Monoclinic PtIr3GeSi3 from first principles

This crystal was derived from PtNi3GeSi3 (Pm; itself made from NiSi by substitution) by replacing Ni by Ir.

PBE: plane-wave DFT, gave the structure
PET-OMat-S: machine-learned potential, relaxed for itself

Computing times, on virtual CPUs of a shared Intel Xeon (Granite Rapids) server
Method | k-points | One run
PBE | 7×10×6 | 2.7 min on 2 CPUs
r2SCAN | 7×10×6 | 5.7 min on 1 CPU
PET-OMat-S | n/a | 1 s on 1 CPU
One run is the wall time to compute the 8-atom cell from scratch, at fixed geometry with those k-points, plus any analysis of its bands, orbitals and charges, which differs between methods.

The density of states is a broadened average over interpolated bands, and can be 20% or more from the value at the Fermi level itself.

The crystal is monoclinic (Pm). Its primitive cell in POSCAR format:
PtIr3GeSi3
1.0
5.5443 0 -0.0245
0 3.4919 0
-0.0267 0 6.2259
Si Ir Ge Pt
3 3 1 1
Direct
0.8226 0.5 0.5768
0.1712 0 0.4326
0.6906 0 0.0707
0.5016 0 0.6953
0.9938 0 0.7944
0.002 0.5 0.2122
0.3118 0.5 0.9202
0.5066 0.5 0.2979

Property | PBE | PET-OMat-S
Formation energy (eV/atom) | −0.620 | −0.620
Volume per atom (Å³) | 15.07 | 15.11
Bulk modulus (GPa) | n/a | 192
Density of states at E_F (states/eV per atom) | 0.24 | n/a

It has no band gap in PBE.

At 0 K, PET-OMat-S finds a vibration that is very soft or unstable.